Relaxed structures: Fe

In pure Fe, every Fe atom was replaced by Mn, Co or Ru. Each began in the structure of Fe, and the atoms and the lattice relaxed within its symmetry.

Fe (Im-3m), spin-polarized, relaxed in BLYP (Quantum ESPRESSO):
{"group": "Im-3m", "cell": {"a": 2.886}, "sites": [["Fe", "2a", 0, 0, 0]]}

Mn (Im-3m), spin-polarized, not the ground state, unstable to distortion according to a learned potential, relaxed in PBE (VASP):
{"group": "Im-3m", "cell": {"a": 2.795}, "sites": [["Mn", "2a", 0, 0, 0]]}

Mn (Im-3m), spin-polarized, not the ground state, unstable to distortion according to a learned potential, relaxed in BLYP (Quantum ESPRESSO):
{"group": "Im-3m", "cell": {"a": 2.834}, "sites": [["Mn", "2a", 0, 0, 0]]}

Co (Im-3m), spin-polarized, unstable to distortion according to a learned potential, relaxed in PBE (VASP):
{"group": "Im-3m", "cell": {"a": 2.808}, "sites": [["Co", "2a", 0, 0, 0]]}

Co (Im-3m), spin-polarized, unstable to distortion according to a learned potential, relaxed in BLYP (Quantum ESPRESSO):
{"group": "Im-3m", "cell": {"a": 2.851}, "sites": [["Co", "2a", 0, 0, 0]]}

Ru (Im-3m), unstable to distortion according to a learned potential, relaxed in PBE (VASP):
{"group": "Im-3m", "cell": {"a": 3.053}, "sites": [["Ru", "2a", 0, 0, 0]]}

Ru (Im-3m), unstable to distortion according to a learned potential, relaxed in BLYP (Quantum ESPRESSO):
{"group": "Im-3m", "cell": {"a": 3.102}, "sites": [["Ru", "2a", 0, 0, 0]]}

Ru (Im-3m), unstable to distortion according to a learned potential, relaxed in optB88-vdW (SIESTA):
{"group": "Im-3m", "cell": {"a": 3.063}, "sites": [["Ru", "2a", 0, 0, 0]]}
